Relaxed structures: BaPdCl4

Films of BaPdCl4 with (010) faces were cut to different thicknesses. Each has the bulk's composition, and bare surfaces. The in-plane lattice was held at the bulk's, and all atoms relaxed.

BaPdCl4 (Pbcn), relaxed in r2SCAN+D3(BJ):
{"group": "Pbcn", "cell": {"a": 6.871, "b": 12.558, "c": 7.437}, "sites": [["Ba", "4c", 0, 0.352, 0.25], ["Cl", "8d", 0.1098, 0.1732, 0.5312], ["Cl", "8d", 0.2058, 0.4364, 0.6066], ["Pd", "4a", 0, 0, 0]]}

The (010) surface of BaPdCl4 (Pbcn), 6.2 Å film, relaxed in HSE06:
12
Lattice="7.6511 0 0 0 6.9684 0 0 0 17.3006" pbc="T T F"
Cl 4.128 2.486 6.585
Cl 7.349 4.483 6.585
Ba 5.738 0 7.282
Cl 0.704 1.544 7.586
Cl 3.122 5.424 7.586
Pd 0 3.484 8.65
Pd 3.826 3.484 8.65
Cl 4.529 1.544 9.715
Cl 6.947 5.424 9.715
Ba 1.913 0 10.018
Cl 0.302 2.486 10.715
Cl 3.524 4.483 10.715

The (010) surface of BaPdCl4 (Pbcn), 6.2 Å film, relaxed in PBEsol:
12
Lattice="7.4932 0 0 0 6.8068 0 0 0 17.3006" pbc="T T F"
Cl 4.018 2.448 6.576
Cl 7.222 4.359 6.576
Ba 5.62 0 7.269
Cl 0.739 1.488 7.607
Cl 3.008 5.319 7.607
Pd 0 3.403 8.65
Pd 3.747 3.403 8.65
Cl 4.486 1.488 9.694
Cl 6.754 5.319 9.694
Ba 1.873 0 10.032
Cl 0.271 2.448 10.725
Cl 3.476 4.359 10.725

The (010) surface of BaPdCl4 (Pbcn), 6.2 Å film, relaxed in r2SCAN:
12
Lattice="7.529 0 0 0 6.9248 0 0 0 17.3006" pbc="T T F"
Cl 4.045 2.517 6.545
Cl 7.249 4.408 6.545
Ba 5.647 0 7.192
Cl 0.749 1.505 7.63
Cl 3.015 5.42 7.63
Pd 0 3.462 8.65
Pd 3.765 3.462 8.65
Cl 4.514 1.505 9.67
Cl 6.78 5.42 9.67
Ba 1.882 0 10.109
Cl 0.28 2.517 10.755
Cl 3.484 4.408 10.755

The (010) surface of BaPdCl4 (Pbcn), 6.2 Å film, relaxed in r2SCAN+D3(BJ):
12
Lattice="7.4375 0 0 0 6.8706 0 0 0 17.3006" pbc="T T F"
Cl 3.981 2.523 6.529
Cl 7.175 4.348 6.529
Ba 5.578 0 7.142
Cl 0.765 1.474 7.659
Cl 2.953 5.397 7.659
Pd 0 3.435 8.65
Pd 3.719 3.435 8.65
Cl 4.484 1.474 9.642
Cl 6.672 5.397 9.642
Ba 1.859 0 10.159
Cl 0.263 2.523 10.772
Cl 3.456 4.348 10.772

The (010) surface of BaPdCl4 (Pbcn), 12.4 Å film, relaxed in HSE06:
24
Lattice="7.6511 0 0 0 6.9684 0 0 0 23.4949" pbc="T T F"
Cl 4.107 2.557 6.443
Cl 7.37 4.412 6.443
Ba 5.738 0 7.051
Cl 0.695 1.501 7.706
Cl 3.13 5.467 7.706
Pd 3.865 3.445 8.56
Pd 7.611 3.523 8.56
Cl 4.54 1.445 9.495
Cl 6.937 5.523 9.495
Ba 1.913 0 10.442
Cl 0.184 2.657 10.698
Cl 3.642 4.311 10.698
Cl 4.009 0.827 12.797
Cl 7.467 6.141 12.797
Ba 5.738 3.484 13.053
Cl 0.714 2.039 14
Cl 3.111 4.929 14
Pd 0.04 0.039 14.935
Pd 3.786 6.929 14.935
Cl 4.521 1.983 15.789
Cl 6.956 4.985 15.789
Ba 1.913 3.484 16.444
Cl 0.281 0.927 17.052
Cl 3.544 6.041 17.052

The (010) surface of BaPdCl4 (Pbcn), 12.4 Å film, relaxed in PBEsol:
24
Lattice="7.4932 0 0 0 6.8068 0 0 0 23.4949" pbc="T T F"
Cl 4.005 2.511 6.511
Cl 7.234 4.296 6.511
Ba 5.62 0 7.117
Cl 0.73 1.443 7.788
Cl 3.017 5.364 7.788
Pd 3.793 3.369 8.631
Pd 7.447 3.437 8.631
Cl 4.509 1.401 9.562
Cl 6.731 5.405 9.562
Ba 1.873 0 10.447
Cl 0.191 2.607 10.759
Cl 3.555 4.2 10.759
Cl 3.938 0.797 12.736
Cl 7.302 6.01 12.736
Ba 5.62 3.403 13.048
Cl 0.762 2.002 13.933
Cl 2.984 4.805 13.933
Pd 0.046 0.034 14.864
Pd 3.7 6.773 14.864
Cl 4.476 1.961 15.707
Cl 6.763 4.846 15.707
Ba 1.873 3.403 16.377
Cl 0.259 0.892 16.983
Cl 3.488 5.915 16.983

The (010) surface of BaPdCl4 (Pbcn), 12.4 Å film, relaxed in r2SCAN:
24
Lattice="7.529 0 0 0 6.9248 0 0 0 23.4949" pbc="T T F"
Cl 4.025 2.57 6.426
Cl 7.269 4.355 6.426
Ba 5.647 0 7.01
Cl 0.74 1.47 7.729
Cl 3.024 5.455 7.729
Pd 3.8 3.429 8.568
Pd 7.493 3.496 8.568
Cl 4.53 1.433 9.493
Cl 6.764 5.492 9.493
Ba 1.882 0 10.447
Cl 0.202 2.664 10.726
Cl 3.562 4.261 10.726
Cl 3.967 0.798 12.768
Cl 7.327 6.126 12.768
Ba 5.647 3.462 13.047
Cl 0.765 2.03 14.002
Cl 2.999 4.895 14.002
Pd 0.036 0.033 14.927
Pd 3.729 6.891 14.927
Cl 4.505 1.992 15.766
Cl 6.789 4.932 15.766
Ba 1.882 3.462 16.485
Cl 0.26 0.893 17.069
Cl 3.504 6.032 17.069

The (010) surface of BaPdCl4 (Pbcn), 12.4 Å film, relaxed in r2SCAN+D3(BJ):
24
Lattice="7.4375 0 0 0 6.8706 0 0 0 23.4949" pbc="T T F"
Cl 3.964 2.564 6.432
Cl 7.193 4.306 6.432
Ba 5.578 0 7.001
Cl 0.758 1.446 7.751
Cl 2.961 5.425 7.751
Pd 3.748 3.403 8.583
Pd 7.409 3.468 8.583
Cl 4.503 1.416 9.499
Cl 6.653 5.455 9.499
Ba 1.859 0 10.46
Cl 0.214 2.657 10.744
Cl 3.505 4.214 10.744
Cl 3.933 0.779 12.751
Cl 7.223 6.092 12.751
Ba 5.578 3.435 13.035
Cl 0.784 2.02 13.996
Cl 2.934 4.851 13.996
Pd 0.029 0.033 14.912
Pd 3.69 6.838 14.912
Cl 4.476 1.99 15.744
Cl 6.68 4.881 15.744
Ba 1.859 3.435 16.493
Cl 0.245 0.871 17.063
Cl 3.474 5.999 17.063

The (010) surface of BaPdCl4 (Pbcn), 18.6 Å film, relaxed in HSE06:
36
Lattice="7.6511 0 0 0 6.9684 0 0 0 29.6892" pbc="T T F"
Cl 4.109 2.561 6.38
Cl 7.368 4.407 6.38
Ba 5.738 0 6.984
Cl 0.697 1.499 7.636
Cl 3.129 5.47 7.636
Pd 3.863 3.449 8.496
Pd 7.613 3.519 8.496
Cl 4.548 1.452 9.426
Cl 6.929 5.516 9.426
Ba 1.913 0 10.356
Cl 0.197 2.656 10.637
Cl 3.628 4.313 10.637
Cl 4.006 0.786 12.684
Cl 7.471 6.182 12.684
Ba 5.738 3.484 12.964
Cl 0.714 2.048 14.065
Cl 3.111 4.921 14.065
Pd 0 0 14.845
Pd 3.826 0 14.845
Cl 4.54 2.048 15.625
Cl 6.937 4.921 15.625
Ba 1.913 3.484 16.725
Cl 0.18 0.786 17.006
Cl 3.645 6.182 17.006
Cl 4.023 2.656 19.052
Cl 7.454 4.313 19.052
Ba 5.738 0 19.333
Cl 0.722 1.452 20.263
Cl 3.103 5.516 20.263
Pd 0.038 3.449 21.193
Pd 3.788 3.519 21.193
Cl 4.523 1.499 22.053
Cl 6.954 5.47 22.053
Ba 1.913 0 22.705
Cl 0.283 2.561 23.31
Cl 3.542 4.407 23.31

The (010) surface of BaPdCl4 (Pbcn), 18.6 Å film, relaxed in PBEsol:
36
Lattice="7.4932 0 0 0 6.8068 0 0 0 29.6892" pbc="T T F"
Cl 4.008 2.516 6.512
Cl 7.232 4.291 6.512
Ba 5.62 0 7.116
Cl 0.732 1.44 7.78
Cl 3.014 5.367 7.78
Pd 3.788 3.374 8.631
Pd 7.452 3.432 8.631
Cl 4.514 1.41 9.558
Cl 6.726 5.397 9.558
Ba 1.873 0 10.431
Cl 0.209 2.604 10.761
Cl 3.537 4.202 10.761
Cl 3.942 0.766 12.696
Cl 7.297 6.041 12.696
Ba 5.62 3.403 13.013
Cl 0.756 2.013 14.053
Cl 2.991 4.794 14.053
Pd 0 0 14.845
Pd 3.747 0 14.845
Cl 4.503 2.013 15.637
Cl 6.737 4.794 15.637
Ba 1.873 3.403 16.676
Cl 0.196 0.766 16.993
Cl 3.551 6.041 16.993
Cl 3.956 2.604 18.928
Cl 7.284 4.202 18.928
Ba 5.62 0 19.258
Cl 0.768 1.41 20.131
Cl 2.979 5.397 20.131
Pd 0.041 3.374 21.059
Pd 3.705 3.432 21.059
Cl 4.479 1.44 21.909
Cl 6.761 5.367 21.909
Ba 1.873 0 22.574
Cl 0.261 2.516 23.177
Cl 3.485 4.291 23.177

The (010) surface of BaPdCl4 (Pbcn), 18.6 Å film, relaxed in r2SCAN:
36
Lattice="7.529 0 0 0 6.9248 0 0 0 29.6892" pbc="T T F"
Cl 4.027 2.573 6.365
Cl 7.267 4.352 6.365
Ba 5.647 0 6.947
Cl 0.742 1.468 7.66
Cl 3.023 5.457 7.66
Pd 3.797 3.433 8.507
Pd 7.496 3.492 8.507
Cl 4.536 1.44 9.428
Cl 6.758 5.485 9.428
Ba 1.882 0 10.367
Cl 0.216 2.661 10.668
Cl 3.548 4.263 10.668
Cl 3.966 0.767 12.669
Cl 7.327 6.158 12.669
Ba 5.647 3.462 12.963
Cl 0.765 2.039 14.055
Cl 3 4.886 14.055
Pd 0 0 14.845
Pd 3.765 0 14.845
Cl 4.529 2.039 15.634
Cl 6.764 4.886 15.634
Ba 1.882 3.462 16.727
Cl 0.202 0.767 17.02
Cl 3.563 6.158 17.02
Cl 3.981 2.661 19.022
Cl 7.313 4.263 19.022
Ba 5.647 0 19.322
Cl 0.771 1.44 20.261
Cl 2.993 5.485 20.261
Pd 0.033 3.433 21.183
Pd 3.732 3.492 21.183
Cl 4.506 1.468 22.029
Cl 6.787 5.457 22.029
Ba 1.882 0 22.742
Cl 0.262 2.573 23.324
Cl 3.503 4.352 23.324

The (010) surface of BaPdCl4 (Pbcn), 18.6 Å film, relaxed in r2SCAN+D3(BJ):
36
Lattice="7.4375 0 0 0 6.8706 0 0 0 29.6892" pbc="T T F"
Cl 3.965 2.567 6.39
Cl 7.191 4.304 6.39
Ba 5.578 0 6.956
Cl 0.759 1.444 7.702
Cl 2.96 5.427 7.702
Pd 3.745 3.406 8.539
Pd 7.411 3.464 8.539
Cl 4.509 1.422 9.452
Cl 6.648 5.449 9.452
Ba 1.859 0 10.399
Cl 0.226 2.654 10.703
Cl 3.493 4.216 10.703
Cl 3.935 0.755 12.671
Cl 7.221 6.116 12.671
Ba 5.578 3.435 12.972
Cl 0.786 2.026 14.05
Cl 2.933 4.844 14.05
Pd 0 0 14.845
Pd 3.719 0 14.845
Cl 4.505 2.026 15.639
Cl 6.651 4.844 15.639
Ba 1.859 3.435 16.717
Cl 0.216 0.755 17.018
Cl 3.502 6.116 17.018
Cl 3.945 2.654 18.986
Cl 7.212 4.216 18.986
Ba 5.578 0 19.29
Cl 0.79 1.422 20.237
Cl 2.929 5.449 20.237
Pd 0.026 3.406 21.15
Pd 3.692 3.464 21.15
Cl 4.478 1.444 21.987
Cl 6.679 5.427 21.987
Ba 1.859 0 22.733
Cl 0.246 2.567 23.299
Cl 3.472 4.304 23.299
